Monoclinic Cu2HgSnTeSe3 from first principles

Cu2HgSnTeSe3 was modelled from Cu2HgSnTe4 (I-42m) by replacing 75% of the Te by Se in an ordered pattern.

Method
We optimised the atoms and lattice with plane-wave r2SCAN, keeping the symmetry. For comparison we relaxed it with the hybrid HSE06, PBEsol and the machine-learned potential MACE-MPA-0.

Computing times, on virtual CPUs of a shared AMD EPYC server
Method | k-points | One run
r2SCAN | 9×9×9 | 4.5 min on 4 CPUs
PBEsol | 9×9×9 | 3.1 min on 2 CPUs
HSE06 | 9×9×9 | 2.4 min on 16 CPUs
HISS | 9×9×9 | 2.5 min on 16 CPUs
MACE-MPA-0 | n/a | under 1 s on 1 CPU
One run is the wall time to compute the 8-atom cell from scratch, at fixed geometry with those k-points, plus any analysis of its bands, orbitals and charges, which differs between methods.

Spin-orbit coupling is left out of the properties listed below, though the crystal holds Hg and Te.

Structure
Monoclinic, Cm (No. 8), with a = 8.439 Å, b = 8.428 Å, c = 7.186 Å, β = 125.4°
Cu 4b (0.007, 0.263, 0.509)
Sn 2a (0.486, 0, 0.991)
Te 2a (0.889, 0, 0.290)
Se 4b (0.359, 0.242, 0.716), 2a (0.393, 0, 0.278)
Hg 2a (0.000, 0, 0.992)

Cu has 3 Se at 2.41 to 2.44 and 1 Te at 2.57 Å; Sn has 3 Se at 2.59 to 2.60 and 1 Te at 2.77 Å; Hg has 3 Se at 2.71 and 1 Te at 2.79 Å.

Stability
At 0 K, r2SCAN finds no imaginary vibration at the zone centre. Its r2SCAN energy of mixing from Cu2HgSnTe4 and Cu2HgSnSe4 in the I-42m structure is +9 meV/atom.

Properties
Property | r2SCAN | HSE06 | PBEsol | MACE-MPA-0
Band gap (eV) | 0.00 | 0.32 | 0.00 | n/a
Formation energy (eV/atom) | −0.289 | −0.355 | −0.214 | −0.256
Volume per atom (Å³) | 26.03 | 26.25 | 25.41 | 26.98
Bulk modulus (GPa) | n/a | n/a | n/a | 46
Harmonic-mean electron mass (m_e) | n/a | 0.045 | n/a | n/a
Harmonic-mean hole mass (m_e) | n/a | 0.13 | n/a | n/a

It has no band gap in r2SCAN. The hybrid HISS in a DFT program disagrees on the band gap, giving 0.76 eV.